Relaxed structures: CrPdOSe

In CrPdOSe, every Cr atom was replaced by Mn, Fe, Ni or Cu. Each began in the structure of CrPdOSe, and the atoms and the lattice relaxed within its symmetry.

MnPdOSe (Cm), spin-polarized, unstable to distortion according to a learned potential, relaxed in LDA (VASP):
{"group": "Cm", "cell": {"a": 5.182, "b": 3.083, "c": 7.075, "beta": 104.42}, "sites": [["Mn", "2a", 0.0186, 0.5, 0.5519], ["O", "2a", 0.394, 0.5, 0.6708], ["Pd", "2a", 0.4907, 0.5, 0.9691], ["Se", "2a", 0.0967, 0, 0.3082]]}

MnPdOSe (Pm), held on the lattice of CrPdOSe, spin-polarized, relaxed in LDA (VASP):
{"group": "Pm", "cell": {"a": 5.126, "b": 3.037, "c": 7.133, "beta": 103.53}, "sites": [["Mn", "1a", 0.4817, 0, 0.4489], ["Mn", "1b", 0.9817, 0.5, 0.4491], ["O", "1a", 0.1071, 0, 0.3266], ["O", "1b", 0.6073, 0.5, 0.3266], ["Pd", "1a", 0.0092, 0, 0.0305], ["Pd", "1b", 0.5093, 0.5, 0.0304], ["Se", "1a", 0.9018, 0, 0.694], ["Se", "1b", 0.4019, 0.5, 0.6939]]}
